Monoclinic Ti3TeSe2 from first principles

Ti3TeSe2 was modelled from TiTe (P4/nmm) by replacing 66.7% of the Te by Se in an ordered pattern.

Method
We optimised the atoms and lattice with plane-wave r2SCAN+D3(BJ) in VASP, keeping the symmetry. We then ran HLE17 (VASP) on the result. For comparison we relaxed it with rev-vdW-DF2 (VASP).

Computing times, on virtual CPUs of a shared Intel Xeon server
Method | k-points | One run
r2SCAN+D3(BJ) (VASP) | 7×5×7 | not given
r2SCAN+D3(BJ) (GPAW) | 7×5×7 | 17 min on 8 CPUs
rev-vdW-DF2 (VASP) | 7×5×7 | not given
HLE17 (VASP) | 7×5×7 | not given
One run is the wall time to compute the 12-atom cell from scratch, at fixed geometry with those k-points, plus any analysis of its bands, orbitals and charges, which differs between methods.

HLE17 is the meta-GGA TPSS with its exchange raised by a quarter and its correlation halved, for band gaps. The density of states is a broadened average over interpolated bands, and can be 20% or more from the value at the Fermi level itself.

Structure
data_Ti3TeSe2
_symmetry_space_group_name_H-M 'C2/m'
_symmetry_Int_Tables_number 12
_cell_length_a 14.591
_cell_length_b 4.855
_cell_length_c 6.719
_cell_angle_alpha 90
_cell_angle_beta 90.66
_cell_angle_gamma 90
loop_
_atom_site_label
_atom_site_fract_x
_atom_site_fract_y
_atom_site_fract_z
Ti1 0.0842 0 0.1262
Ti2 0.7545 0 0.1243
Ti3 0.416 0 0.1176
Se1 0.0817 0 0.7352
Se2 0.2522 0 0.2676
Te1 0.5869 0 0.3159

Stability
Its r2SCAN+D3(BJ) energy of mixing from TiTe and TiSe in the P4/nmm structure is +12 meV/atom.

Properties
Formation energy (eV/atom): r2SCAN+D3(BJ) gives −1.089, rev-vdW-DF2 gives −0.978
Volume per atom (Å³): r2SCAN+D3(BJ) gives 19.83, rev-vdW-DF2 gives 19.90
Density of states within 0.4 eV of E_F (states/eV per atom): r2SCAN+D3(BJ) gives 0.66, rev-vdW-DF2 gives 0.74, HLE17 gives 0.74

It has no band gap in r2SCAN+D3(BJ), and the states at the Fermi level are mainly Ti d.